Computed properties of In6PSb5 (Pm)

The starting structure is that of InSb (F-43m), with 1/6 of the Sb replaced by P in one ordered arrangement.

The geometry is from PBEsol (VASP, 520 eV cutoff) under symmetry constraints.

Computing times, on virtual CPUs of a shared server
Method | k-points | One run
PBEsol (VASP) | 4×7×3 | 3.2 min on 4 CPUs
One run is the wall time to compute the 12-atom cell from scratch, at fixed geometry with those k-points, plus any analysis of its bands, orbitals and charges, which differs between methods.

The formation energy's elemental references include orthorhombic P.

Monoclinic, Pm (No. 6), with a = 7.852 Å, b = 4.536 Å, c = 11.103 Å, β = 90.1°
P 1b (0.165, 1/2, 0.0818)
In 1a (0.018, 0, 0.0120), 1b (0.479, 1/2, 0.0069), 1a (0.331, 0, 0.6597), 1b (0.167, 1/2, 0.3133), 1b (0.835, 1/2, 0.6729), 1a (0.668, 0, 0.3348)
Sb 1b (0.495, 1/2, 0.7515), 1a (0.005, 0, 0.7585), 1b (0.840, 1/2, 0.4184), 1a (0.667, 0, 0.0829), 1a (0.329, 0, 0.4072)

Formation energy (eV/atom): PBEsol gives −0.074
Volume per atom (Å³): PBEsol gives 32.95

It has no band gap in PBEsol.